Relaxed structures: GeF2

A uniaxial stress strained GeF2 along [001]. Positive strain is tensile. The atoms and the rest of the lattice relaxed, so that the only stress is the imposed one.

GeF2 (P212121), +1.5% uniaxial strain along [001], relaxed in rev-vdW-DF2 (VASP):
{"group": "P2_12_12_1", "cell": {"a": 4.562, "b": 5.169, "c": 8.075}, "sites": [["F", "4a", 0.0433, 0.6041, 0.5333], ["F", "4a", 0.0802, 0.2314, 0.2903], ["Ge", "4a", 0.2491, 0.0127, 0.1234]]}

GeF2 (P212121), +3% uniaxial strain along [001], relaxed in rev-vdW-DF2 (VASP):
{"group": "P2_12_12_1", "cell": {"a": 4.551, "b": 5.151, "c": 8.195}, "sites": [["F", "4a", 0.0464, 0.6025, 0.5306], ["F", "4a", 0.0813, 0.2336, 0.2883], ["Ge", "4a", 0.2472, 0.0129, 0.1234]]}

GeF2 (P212121), +4.5% uniaxial strain along [001], relaxed in rev-vdW-DF2 (VASP):
{"group": "P2_12_12_1", "cell": {"a": 4.536, "b": 5.142, "c": 8.314}, "sites": [["F", "4a", 0.0501, 0.6006, 0.528], ["F", "4a", 0.0822, 0.237, 0.2859], ["Ge", "4a", 0.2454, 0.0137, 0.1235]]}

GeF2 (P212121), +4.5% uniaxial strain along [001], other dimensions held, relaxed in rev-vdW-DF2 (VASP):
{"group": "P2_12_12_1", "cell": {"a": 4.567, "b": 5.192, "c": 8.314}, "sites": [["F", "4a", 0.0502, 0.6022, 0.5277], ["F", "4a", 0.0811, 0.2383, 0.2855], ["Ge", "4a", 0.2427, 0.0165, 0.1238]]}
